SrMg2V2O8 (R3m)

SrMg2V2O8 was built from Sr3V2O8 (R-3m) by replacing 66.7% of the Sr by Mg in an ordered pattern.

Method
VASP relaxed the cell in HSE06, with PBE PAW potentials (O, Mg, V_sv, Sr_sv), a 520 eV cutoff, Gaussian smearing of 0.02 eV, 25% exact exchange screened at 0.2 1/Å, and energies, forces and stresses corrected to twice the k-points along each axis by r2SCAN's change. A copy was also relaxed with r2SCAN (VASP).

Computing times, on virtual CPUs of a shared Intel Xeon server
Method | k-points | One run
HSE06 (VASP) | 3×3×3 | 6.2 min on 16 CPUs
r2SCAN (VASP) | 5×5×5 | 4.8 min on 1 CPU
MGGAC (VASP) | 5×5×5 | 4.8 min on 1 CPU
DD-r2SCANH (VASP) | 3×3×3 | 4.7 min on 12 CPUs
HSE06+BSE (VASP) | 5×5×5 | 14 min on 16 CPUs
One run is the wall time to compute the 13-atom cell from scratch, at fixed geometry with those k-points, plus any analysis of its bands, orbitals and charges, which differs between methods. One run of DD-r2SCANH (VASP) leaves out the run for its permittivity. Semilocal runs correct the energies, forces and stresses of HSE06 (VASP) for a coarse k-mesh, and a single run's time leaves them out. The time of a method with +BSE in its name includes its semilocal bands and screening, but not the run whose gap it borrows.

A machine-learned potential finds that this structure, once disturbed, distorts and gains at least 124 meV per atom. The HSE06 k-mesh is coarse, which can put its gap about 0.05 eV off.

Properties
Property | Method and value
Band gap (eV) | HSE06 gives 4.47, r2SCAN gives 3.14
Formation energy (eV/atom) | HSE06 gives −2.584, r2SCAN gives −2.735
Volume per atom (Å³) | HSE06 gives 12.45, r2SCAN gives 12.46

In HSE06 the gap is indirect; the valence edge is mainly O p. Excitons were added by the Bethe-Salpeter equation (HSE06+BSE, in VASP), on PBEsol bands moved rigidly to the gap of HSE06. In tests, such excitons' binding energies lay up to 35% above those of published calculations. The ions are held still. In a polar crystal their screening weakens the real binding, at times severalfold if it is well under 1 eV. The equation's k-mesh and limited bands can put its refractive index 5% off, or 10% near the absorption edge. HSE06's gap is often 1 to 3 eV too narrow in a wide-gap crystal, and about 1 eV in a thin film, which puts the excitons too low by as much, and an index up to 15% too high. In HSE06+BSE, the lowest direct exciton's binding energy is 1.69 eV, the lowest bright exciton's energy is 3.12 eV and the mean refractive index at 589 nm is 2.08. The binding energy counts from the smallest direct gap, and that exciton is dark or weak.

Stability
At 0 K, PBEsol in the program Quantum ESPRESSO finds it unstable, with imaginary vibration at the zone centre (down to 107i cm⁻¹).

Structure
data_SrMg2V2O8
_symmetry_space_group_name_H-M 'R3m'
_symmetry_Int_Tables_number 160
_cell_length_a 5.638
_cell_length_b 5.638
_cell_length_c 17.642
_cell_angle_alpha 90
_cell_angle_beta 90
_cell_angle_gamma 120
loop_
_atom_site_label
_atom_site_fract_x
_atom_site_fract_y
_atom_site_fract_z
O1 0 0 0.7
O2 0 0 0.3077
O3 0.1622 0.3245 0.0867
O4 0.5016 0.0032 0.2385
V1 0 0 0.6058
V2 0 0 0.3983
Mg1 0 0 0.0055
Mg2 0 0 0.8221
Sr1 0 0 0.1848